Tetragonal Nb2TaVSi4Sb4 from first principles

This crystal was built from NbVGe2Sb2 (P4mm) by replacing 50% of the V by Ta in an ordered pattern, then replacing Ge by Si.

How was it computed?
The geometry is from r2SCAN (VASP, 500 eV cutoff) under symmetry constraints. Values from PBEsol (VASP) and the machine-learned potential PET-OMat-S follow a separate relaxation.

Computing times, on virtual CPUs of a shared Intel Xeon server
Method | k-points | One run
r2SCAN (VASP) | 6×6×6 | not given
PBEsol (VASP) | 6×6×6 | not given
MGGAC (VASP) | 6×6×6 | not given
PET-OMat-S | n/a | under 1 s on 1 CPU
PBEsol+DMFT (w2dynamics) | 8×8×8 | 26 min on 8 CPUs
One run is the wall time to compute the 12-atom cell from scratch, at fixed geometry with those k-points, plus any analysis of its bands, orbitals and charges, which differs between methods. DMFT's k-points and times are for primitive cells, which can have fewer atoms, and one run covers its bands and all the iterations of its loop.

The density of states is a broadened average over interpolated bands, and can be 20% or more from the value at the Fermi level itself.

Where are the atoms?
The crystal is tetragonal (I4mm). Its primitive cell in POSCAR format:
Nb2TaVSi4Sb4
1.0
-3.632 3.632 0
-3.632 -3.632 0
3.632 0 8.1095
Ta V Si Nb Sb
1 1 4 2 4
Direct
0.2422 0.7422 0.4844
0.7403 0.2403 0.4807
0.8717 0.8774 0.2491
0.3774 0.3717 0.2491
0.3774 0.8774 0.2491
0.8717 0.3717 0.2491
0.0033 0.0033 0.0066
0.5033 0.5033 0.0066
0.3114 0.3114 0.6228
0.8114 0.8114 0.6228
0.4303 0.9303 0.8607
0.9283 0.4283 0.8565

What does the calculation predict?
Formation energy (eV/atom): r2SCAN gives −0.372, PBEsol gives −0.441, PET-OMat-S gives −0.344
Volume per atom (Å³): r2SCAN gives 17.83, PBEsol gives 17.48, PET-OMat-S gives 18.11
Bulk modulus (GPa): PET-OMat-S gives 134
Density of states within 0.4 eV of E_F (states/eV per atom): r2SCAN gives 0.22, PBEsol gives 0.26

It has no band gap in r2SCAN, and the states at the Fermi level are mainly V d and Nb d. Dynamical mean-field theory (PBEsol+DMFT in w2dynamics; U = 3 eV and J = 0.48 eV on Nb d; U = 4.9 eV and J = 0.64 eV on V d; a static U of 2 eV on Sb p) describes the paramagnet at 600 K. Such results depend on U and J, and some true Mott insulators stay metals. The paramagnet is a Fermi liquid. It has a mass enhancement of 1.1 and no large unscreened d moment.

What is known of its stability?
At 0 K, PET-OMat-S finds no imaginary vibration in a supercell of 48 atoms.